Relaxed structures: TiTaSi4

One point defect at a time was put into TiTaSi4: Si vacancy (site 2 of 4); Ti vacancy; H interstitial. The perfect cell has 30 atoms. Its lattice was held, and the atoms relaxed.

A neutral Si vacancy (site 2 of 4) in TiTaSi4 (Amm2), 30-atom cell, relaxed in r2SCAN:
29
Lattice="-3.5782 -1.767 -6.8553 3.5782 1.767 -6.8553 3.5782 -7.0678 0" pbc="T T T"
Ti 1.842 -3.566 -12.304
Si -0.003 -3.507 -10.376
Si 1.771 -1.759 -10.359
Si 0.003 -0.027 -10.376
Si 1.789 -5.301 -10.325
Si 3.576 -3.537 -10.335
Ta -0.024 -5.277 -8.315
Ta 3.602 -5.325 -8.315
Ta 0 -1.767 -8.29
Ta 3.581 -1.794 -8.341
Si 1.786 -7.059 -7.607
Si 1.792 -3.543 -7.607
Si 5.367 -3.534 -7.59
Si -1.967 -3.526 -7.372
Si 1.967 -0.008 -7.372
Si 0.004 -7.125 -5.996
Si -0.022 -3.536 -6.038
Si 3.574 -3.477 -5.996
Si 0.022 0.002 -6.038
Ti 1.789 -5.301 -5.462
Ti 1.745 -1.8 -5.462
Ti -1.745 -1.734 -5.462
Ti 5.314 -5.269 -5.449
Si 1.792 -7.079 -3.481
Si 3.58 -5.298 -3.48
Si 1.786 -3.523 -3.481
Si 0 -1.767 -3.481
Si 1.808 -0.008 -3.503
Ta 3.576 -7.041 -1.485

A neutral H interstitial in TiTaSi4 (Amm2), 30-atom cell, relaxed in r2SCAN:
31
Lattice="-3.5782 -1.767 -6.8553 3.5782 1.767 -6.8553 3.5782 -7.0678 0" pbc="T T T"
Ti 1.836 -3.516 -12.332
Si 1.828 -5.289 -10.378
Si 0.042 -3.521 -10.387
Si 3.619 -3.533 -10.394
Si 1.835 -1.765 -10.382
Si 0.045 0.002 -10.394
Ta 0.028 -5.281 -8.378
Ta 3.623 -5.298 -8.388
Ta 3.623 -1.765 -8.379
Ta 0.075 -1.761 -8.348
Si 1.784 -7.059 -7.705
Si 1.845 0.006 -7.683
Si -1.736 -3.518 -7.636
Si 1.845 -3.536 -7.616
Si 5.395 -3.523 -7.614
Si 3.566 -7.057 -6.195
Si 3.628 0.014 -6.086
Si 0.037 -7.074 -6.041
Si 0.049 -3.525 -6.025
Si 3.614 -3.519 -6.004
Ti 1.835 -5.306 -5.483
Ti -1.732 -1.756 -5.475
Ti 5.377 -5.327 -5.433
Ti 1.81 -1.723 -5.44
H 1.241 0.009 -4.945
Si 1.833 -7.058 -3.534
Si 3.595 -5.276 -3.515
Si 1.823 -3.525 -3.523
Si 0.029 -1.771 -3.514
Si 1.863 0.007 -3.367
Ta 0.019 0.006 -1.522

A neutral H interstitial in TiTaSi4 (Amm2), 30-atom cell, relaxed in PBEsol:
31
Lattice="-3.5743 -1.7638 -6.7761 3.5743 1.7638 -6.7761 3.5743 -7.0553 0" pbc="T T T"
Ti 1.835 -3.51 -12.203
Si 1.827 -5.283 -10.26
Si 0.046 -3.515 -10.273
Si 3.617 -3.526 -10.279
Si 1.836 -1.762 -10.264
Si 0.049 0.003 -10.28
Ta 0.025 -5.27 -8.272
Ta 3.624 -5.289 -8.281
Ta 3.619 -1.762 -8.271
Ta 0.083 -1.759 -8.239
Si 1.779 -7.047 -7.641
Si -1.738 -3.509 -7.561
Si 1.846 0.006 -7.604
Si 1.845 -3.533 -7.543
Si 5.388 -3.516 -7.538
Si 3.55 -7.045 -6.112
Si 3.626 0.014 -5.978
Si 0.036 -7.065 -5.943
Si 0.05 -3.518 -5.93
Si 3.609 -3.511 -5.903
Ti 1.831 -5.297 -5.435
Ti 5.368 -5.321 -5.386
Ti -1.73 -1.754 -5.426
Ti 1.808 -1.716 -5.393
H 1.241 0.01 -4.896
Si 1.831 -7.045 -3.499
Si 3.591 -5.271 -3.481
Si 1.82 -3.517 -3.487
Si 0.029 -1.763 -3.479
Si 1.866 0.007 -3.314
Ta 0.012 0.006 -1.492
